Cd2Zn3Se2Te3 (Cm)

Cd2Zn3Se2Te3 was derived from Cd2Hg3Se2Te3 (Cm; itself made from HgTe by substitution) by replacing Hg by Zn.

Our DFT code relaxed the cell in r2SCAN, with our DFT code's soft PAW datasets, plane waves to 500 eV, Gaussian smearing of 0.02 eV. That geometry also served for the hybrid B3LYP (our DFT code). A copy was also relaxed with PBE (our DFT code).

Computing times, on virtual CPUs of a shared Intel Xeon (Granite Rapids) server
Method | k-points | One run
r2SCAN (our DFT code) | 6×6×6 | 3 min on 4 CPUs
r2SCAN (VASP) | 6×6×6 | not given
PBE (our DFT code) | 6×6×6 | 4 min on 2 CPUs
B3LYP (our DFT code) | 3×3×3 | 5.8 min on 2 CPUs
One run is the wall time to compute the 10-atom cell from scratch, at fixed geometry with those k-points, plus any analysis of its bands, orbitals and charges, which differs between methods.

Spin-orbit coupling is left out of the properties listed below, though the crystal holds Te.

The crystal is monoclinic (Cm). Its primitive cell in JSON:
{"lattice_angstrom": [[0.0, -4.3166, 0.0], [-7.1623, 2.1583, -0.0145], [-1.9719, 2.1583, -9.2462]], "species": ["Se", "Se", "Cd", "Cd", "Te", "Te", "Te", "Zn", "Zn", "Zn"], "fractional": [[0.6003, 0.5454, 0.6553], [0.0045, 0.7657, 0.2433], [0.5998, 0.7975, 0.4021], [0.8054, 0.4142, 0.1966], [0.3931, 0.9343, 0.8518], [0.8166, 0.1642, 0.4691], [0.1846, 0.3404, 0.0287], [0.9917, 0.9798, 0.0036], [0.1878, 0.5936, 0.782], [0.4162, 0.215, 0.6174]]}

At 0 K, the machine-learned potential SevenNet-l3i5 finds no imaginary vibration in a supercell of 80 atoms.

Method | Band gap (eV) | Formation energy (eV/atom) | Volume per atom (Å³) | Harmonic-mean electron mass (m_e)
r2SCAN | 1.20 | −0.642 | 28.57 | 0.104
B3LYP | 1.86 | n/a | n/a | n/a
PBE | 0.61 | −0.529 | 29.49 | 0.064

In r2SCAN the gap is direct; the valence edge is mainly Te p.